Relaxed structures: C10H4N4S4

In C10H4N4S4, every H atom was replaced by F or Cl. Each began in the structure of C10H4N4S4, and the atoms and the lattice relaxed within its symmetry.

C10H4N4S4 (P21/c), relaxed in r2SCAN+D3(BJ) (our DFT code):
{"group": "P2_1/c", "cell": {"a": 5.82, "b": 5.766, "c": 17.192, "beta": 101.83}, "sites": [["C", "4e", 0.0793, 0.1735, 0.8135], ["C", "4e", 0.2926, 0.2108, 0.7934], ["C", "4e", 0.2983, 0.5007, 0.8773], ["C", "4e", 0.382, 0.6999, 0.9247], ["C", "4e", 0.3908, 0.521, 0.5096], ["H", "4e", 0.0464, 0.5379, 0.7067], ["H", "4e", 0.3661, 0.1053, 0.7524], ["N", "4e", 0.2641, 0.6991, 0.4732], ["N", "4e", 0.4149, 0.1037, 0.3292], ["S", "4e", 0.0293, 0.1238, 0.3803], ["S", "4e", 0.3425, 0.1808, 0.0784]]}

C10H4N4S4 (P21/c), relaxed in LDA (SIESTA):
{"group": "P2_1/c", "cell": {"a": 5.531, "b": 5.697, "c": 16.257, "beta": 101.36}, "sites": [["C", "4e", 0.0654, 0.143, 0.812], ["C", "4e", 0.294, 0.0207, 0.3767], ["C", "4e", 0.2974, 0.1743, 0.7919], ["C", "4e", 0.3784, 0.688, 0.9243], ["C", "4e", 0.3809, 0.5154, 0.5091], ["H", "4e", 0.0713, 0.5001, 0.7092], ["H", "4e", 0.3802, 0.057, 0.7489], ["N", "4e", 0.2459, 0.6984, 0.472], ["N", "4e", 0.4246, 0.1339, 0.3283], ["S", "4e", 0.0081, 0.1425, 0.3792], ["S", "4e", 0.326, 0.2023, 0.0773]]}

C10F4N4S4 (P21/c), relaxed in rVV10 (our DFT code):
{"group": "P2_1/c", "cell": {"a": 5.829, "b": 5.527, "c": 19.523, "beta": 102.48}, "sites": [["C", "4e", 0.0621, 0.1559, 0.8272], ["C", "4e", 0.2889, 0.1733, 0.818], ["C", "4e", 0.2916, 0.0153, 0.3876], ["C", "4e", 0.378, 0.6899, 0.9308], ["C", "4e", 0.3847, 0.513, 0.5049], ["F", "4e", 0.0974, 0.0116, 0.2005], ["F", "4e", 0.3819, 0.0209, 0.7776], ["N", "4e", 0.2519, 0.6924, 0.4695], ["N", "4e", 0.4184, 0.1436, 0.3517], ["S", "4e", 0.0013, 0.1153, 0.3812], ["S", "4e", 0.3312, 0.2046, 0.0638]]}

C10Cl4N4S4 (P21/c), relaxed in rVV10 (our DFT code):
{"group": "P2_1/c", "cell": {"a": 6.81, "b": 6.325, "c": 17.201, "beta": 97.35}, "sites": [["C", "4e", 0.0753, 0.2453, 0.8456], ["C", "4e", 0.2677, 0.2406, 0.828], ["C", "4e", 0.2884, 0.5317, 0.8992], ["C", "4e", 0.3749, 0.7155, 0.939], ["C", "4e", 0.4023, 0.0029, 0.0093], ["Cl", "4e", 0.1111, 0.5713, 0.6828], ["Cl", "4e", 0.3555, 0.056, 0.7672], ["N", "4e", 0.2775, 0.6531, 0.4808], ["N", "4e", 0.3874, 0.1003, 0.3587], ["S", "4e", 0.0399, 0.0346, 0.4022], ["S", "4e", 0.374, 0.2226, 0.0674]]}

C10F4N4S4 (P21/c), held on the lattice of C10H4N4S4, relaxed in r2SCAN+D3(BJ) (our DFT code):
{"group": "P2_1/c", "cell": {"a": 5.823, "b": 5.763, "c": 17.196, "beta": 101.86}, "sites": [["C", "4e", 0.0622, 0.1669, 0.8269], ["C", "4e", 0.2891, 0.173, 0.817], ["C", "4e", 0.2905, 0.0117, 0.3864], ["C", "4e", 0.3766, 0.6928, 0.9296], ["C", "4e", 0.385, 0.5077, 0.506], ["F", "4e", 0.0973, 0.508, 0.7001], ["F", "4e", 0.3812, 0.0171, 0.7758], ["N", "4e", 0.2514, 0.6826, 0.4704], ["N", "4e", 0.4184, 0.1485, 0.3508], ["S", "4e", 0.0025, 0.0991, 0.3805], ["S", "4e", 0.3358, 0.2139, 0.0672]]}

C10F4N4S4 (P21/c), held on the lattice of C10H4N4S4, relaxed in rVV10 (our DFT code):
{"group": "P2_1/c", "cell": {"a": 5.745, "b": 5.807, "c": 17.111, "beta": 101.23}, "sites": [["C", "4e", 0.0575, 0.166, 0.8267], ["C", "4e", 0.2892, 0.0128, 0.3865], ["C", "4e", 0.2893, 0.1708, 0.8172], ["C", "4e", 0.3754, 0.6919, 0.9295], ["C", "4e", 0.3826, 0.5072, 0.5059], ["F", "4e", 0.1055, 0.5056, 0.7007], ["F", "4e", 0.3851, 0.0115, 0.7759], ["N", "4e", 0.2466, 0.6818, 0.4703], ["N", "4e", 0.4212, 0.1514, 0.3513], ["S", "4e", 0.0062, 0.5987, 0.1198], ["S", "4e", 0.3298, 0.216, 0.0672]]}

C10F4N4S4 (P21/c), held on the lattice of C10H4N4S4, relaxed in LDA (SIESTA):
{"group": "P2_1/c", "cell": {"a": 5.532, "b": 5.697, "c": 16.253, "beta": 101.38}, "sites": [["C", "4e", 0.0465, 0.1434, 0.8242], ["C", "4e", 0.2898, 0.0311, 0.3852], ["C", "4e", 0.2921, 0.1401, 0.8164], ["C", "4e", 0.3759, 0.5048, 0.5051], ["C", "4e", 0.3768, 0.6816, 0.9291], ["F", "4e", 0.1233, 0.017, 0.2035], ["F", "4e", 0.3898, 0.5279, 0.2763], ["N", "4e", 0.2362, 0.6852, 0.4686], ["N", "4e", 0.4308, 0.1786, 0.3517], ["S", "4e", 0.0172, 0.6109, 0.123], ["S", "4e", 0.3181, 0.2294, 0.0652]]}
